Sr2La2Ag2Se3S3 (Cm)

This crystal was modelled from SrLaAgSe3 (C2/m) by replacing 50% of the Se by S in an ordered pattern.

We optimised the atoms and lattice with plane-wave r2SCAN in our DFT code, keeping the symmetry. We then ran the hybrid HSE06 (VASP) on the result. For comparison we relaxed it with PBEsol (our DFT code).

Computing times, on virtual CPUs of a shared AMD EPYC server
Method | k-points | One run
r2SCAN (our DFT code) | 6×3×6 | 3.3 min on 1 CPU
PBEsol (our DFT code) | 6×3×6 | 1.8 min on 1 CPU
r2SCAN+D3(BJ) (our DFT code) | 6×3×6 | 2.2 min on 1 CPU
HSE06 (VASP) | 3×2×3 | not given
DD-RSH-CAM+SOC (our DFT code) | 3×2×3 | 5 min on 6 CPUs
One run is the wall time to compute the 12-atom cell from scratch, at fixed geometry with those k-points, plus any analysis of its bands, orbitals and charges, which differs between methods. One run of DD-RSH-CAM+SOC (our DFT code) leaves out the run for its permittivity.

The formation energy's elemental references include the S8 molecule.

{"space_group": "Cm (No. 8)", "abc_angstrom": [18.27, 4.183, 8.634], "angles": [90, 104.32, 90], "sites": [["S", "2a", 0.0021, 0, 0.0016], ["S", "2a", 0.499, 0, 0.4995], ["Se", "2a", 0.8312, 0, 0.6551], ["Se", "2a", 0.168, 0, 0.3501], ["Se", "2a", 0.823, 0, 0.1596], ["S", "2a", 0.1692, 0, 0.8271], ["Sr", "2a", 0.6274, 0, 0.0623], ["Sr", "2a", 0.3793, 0, 0.9363], ["Ag", "2a", 0.9849, 0, 0.2936], ["Ag", "2a", 0.0172, 0, 0.707], ["La", "2a", 0.6604, 0, 0.5978], ["La", "2a", 0.3383, 0, 0.4099]]}

Property | r2SCAN | HSE06 | PBEsol
Band gap (eV) | 1.60 | 2.11 | 1.12
Formation energy (eV/atom) | −1.825 | n/a | −1.577
Volume per atom (Å³) | 26.64 | n/a | 25.46
Bulk modulus (GPa) | n/a | n/a | 50

In r2SCAN the gap is nearly direct; the valence edge is mainly S p and Ag d; the conduction edge is mainly La d.

At 0 K, r2SCAN finds a vibration that is very soft or unstable, though PBEsol finds no imaginary vibration at the zone centre. Its r2SCAN energy of mixing from SrLaAgSe3 and SrLaAgS3 in the C2/m structure is +18 meV/atom.